Ni2CoPd (P-6m2)

Ni2CoPd was derived from Fe2CoPd (P-6m2; itself made from Co by substitution) by replacing Fe by Ni.

VASP relaxed the cell in PBE, with PBE PAW potentials (Co, Ni, Pd), a 500 eV cutoff, Gaussian smearing of 0.1 eV. That geometry also served for rSCAN (VASP). A copy was also relaxed with the machine-learned potential SevenNet-0.

Computing times, on virtual CPUs of a shared server
Method | k-points | One run
PBE (VASP) | 15×15×4 | 3.2 min on 1 CPU
rSCAN (VASP) | 15×15×4 | 9.5 min on 2 CPUs
SevenNet-0 | n/a | under 1 s on 1 CPU
One run is the wall time to compute the 4-atom cell from scratch, at fixed geometry with those k-points, plus any analysis of its bands, orbitals and charges, which differs between methods.

The plasma energy is the unscreened one, from the bands' slopes on the Fermi surface, which was sampled on a fine grid of its own, and not on the k-mesh. It is not the plasmon's energy, which is shifted by transitions between bands. Among metals that have been measured, Drude fits to optical data mostly come within 10% of such values for simple and noble metals. They are up to about 40% lower for transition metals and their compounds, and lower still for strongly correlated ones. The mean over directions is a root mean square. Bulk Ni2CoPd was computed with parallel spins. At its relaxed geometry under PBE, the lower of two antiparallel starts ends within 15 meV per magnetic atom, so the true order is left open.

The crystal is hexagonal (P-6m2). Its primitive cell in extended XYZ format, in Å:
4
Lattice="2.6048 0 0 -1.3024 2.2559 0 0 0 8.3097" pbc="T T T"
Ni 0 1.504 6.374
Ni 0 1.504 1.936
Co 1.302 0.752 0
Pd 1.302 0.752 4.155

Property | PBE | SevenNet-0 | rSCAN
Formation energy (eV/atom) | 0.059 | 0.070 | n/a
Spin moment per atom (μB) | 0.84 | n/a | 0.92
Volume per atom (Å³) | 12.21 | 12.17 | n/a
Drude plasma energy (mean over directions), in eV | 5.93 | n/a | n/a

It has no band gap in PBE, and the states at the Fermi level are mainly Ni d and Co d.

At 0 K, SevenNet-0 finds no imaginary vibration in a supercell of 64 atoms. In PBE it is unstable against its elements.